Computed properties of Zn5Se2Te3 (R3m)

Zn5Se2Te3 was built from Hg5Se2Te3 (R3m; itself made from HgTe by substitution) by replacing Hg by Zn.

The geometry is from PBEsol (VASP, 450 eV cutoff) under symmetry constraints. Values from the machine-learned potential PET-OMat-S follow a separate relaxation.

Computing times, on virtual CPUs of a shared server
Method | k-points | One run
PBEsol (VASP) | 8×8×8 | 2.7 min on 4 CPUs
PET-OMat-S | n/a | under 1 s on 1 CPU
One run is the wall time to compute the 10-atom cell from scratch, at fixed geometry with those k-points, plus any analysis of its bands, orbitals and charges, which differs between methods.

Spin-orbit coupling is left out of the properties listed below, though the crystal holds Te.

Property | Method and value
Band gap (eV) | PBEsol gives 0.52
Formation energy (eV/atom) | PBEsol gives −0.481, PET-OMat-S gives −0.546
Volume per atom (Å³) | PBEsol gives 25.70, PET-OMat-S gives 27.18
Bulk modulus (GPa) | PET-OMat-S gives 46

In PBEsol the gap is direct; the valence edge is mainly Te p; the conduction edge is mainly Zn s and Se s. The force field Stillinger-Weber disagrees on the bulk modulus, giving 73 GPa.

A sample of this composition has been made, with a cell that fits F-43m (Suthagar et al., 2012).

At 0 K, PET-OMat-S finds no imaginary vibration in a supercell of 40 atoms.

{"space_group": "R3m (No. 160, hexagonal axes)", "abc_angstrom": [4.176, 4.176, 51.068], "angles": [90, 90, 120], "sites": [["Se", "3a", 0, 0, 0.549], ["Se", "3a", 0, 0, 0.7505], ["Te", "3a", 0, 0, 0.9487], ["Te", "3a", 0, 0, 0.1502], ["Te", "3a", 0, 0, 0.3517], ["Zn", "3a", 0, 0, 0.9999], ["Zn", "3a", 0, 0, 0.5968], ["Zn", "3a", 0, 0, 0.2016], ["Zn", "3a", 0, 0, 0.7983], ["Zn", "3a", 0, 0, 0.4032]]}